Cubic PtPdAl2 from first principles

The starting structure is a calculated one from the Alexandria database (agm002634648).

How was it computed?
The geometry is from r2SCAN (our DFT code, 500 eV cutoff) under symmetry constraints. Values from PBEsol (our DFT code) follow a separate relaxation.

Computing times, on virtual CPUs of a shared Intel Xeon server
Method | k-points | One run
r2SCAN (our DFT code) | 10×10×10 | 23 s on 1 CPU
PBEsol (our DFT code) | 10×10×10 | 17 s on 1 CPU
r2SCAN-L (VASP) | 10×10×10 | not given
revTPSS (VASP) | 10×10×10 | not given
HSE06 (our DFT code) | 8×8×8 | 39 s on 2 CPUs
RPA@r2SCAN (VASP) | n/a | not given
One run is the wall time to compute the 4-atom cell from scratch, at fixed geometry with those k-points, plus any analysis of its bands, orbitals and charges, which differs between methods. The RPA's time for a cell covers about twenty starts of its program, on the primitive cell and several k-meshes, which count as one run.

The plasma energy is the unscreened one, from the bands' slopes on the Fermi surface, which was sampled on a fine grid of its own, and not on the k-mesh. It is not the plasmon's energy, which is shifted by transitions between bands. Among metals that have been measured, Drude fits to optical data mostly come within 10% of such values for simple and noble metals. They are up to about 40% lower for transition metals and their compounds, and lower still for strongly correlated ones. Spin-orbit coupling can matter with Pt: in tests on metals with 5d elements, it lowered the plasma energy by 5% typically and 17% at most. The resistivity is only the part that phonons cause in a perfect, ordered crystal, by the Boltzmann equation with harmonic phonons and no thermal expansion. ABINIT's is scaled to our DFT code's PBEsol plasma energy. In tests, half of 74 compounds measured 1.1 to 2 times r2SCAN's value, or 1.2 to 2.1 times PBEsol's, in part from their defects. A quarter measured more, carbides often several times as much, and a few about a third less than was computed. Spin-orbit coupling is left out, and can matter with Pt: in tests with Ta, W, Re, Ir and Pt, leaving it out put the resistivity 4 to 36% low.

Where are the atoms?
data_PtPdAl2
_symmetry_space_group_name_H-M 'Fm-3m'
_symmetry_Int_Tables_number 225
_cell_length_a 6.114
_cell_length_b 6.114
_cell_length_c 6.114
_cell_angle_alpha 90
_cell_angle_beta 90
_cell_angle_gamma 90
loop_
_atom_site_label
_atom_site_fract_x
_atom_site_fract_y
_atom_site_fract_z
Al1 0.25 0.25 0.25
Pd1 0 0 0
Pt1 0 0 0.5

What does the calculation predict?
Property | r2SCAN | PBEsol
Formation energy (eV/atom) | −0.976 | −0.945
Volume per atom (Å³) | 14.28 | 14.18
Resistivity from phonons at 300 K (mean over directions), in μΩ cm | 10.38 | 11.01
Drude plasma energy (mean over directions), in eV | 8.09 | 7.90

It has no band gap in r2SCAN. It has none in HSE06 either. The force field EAM disagrees on the volume per atom, giving 15.46 Å³.

What is known of its stability?
At 0 K, r2SCAN finds no imaginary vibration in a supercell of 256 atoms, though the machine-learned potential SevenNet-l3i5 finds it unstable against strain. The RPA's numerical error is about 5 meV per atom in a crystal with a clear gap and 15 in one without, or at times three times that, so it doesn't resolve smaller differences. In RPA@r2SCAN (VASP), at the r2SCAN geometry, this crystal's formation energy from the elements is −0.957 eV/atom.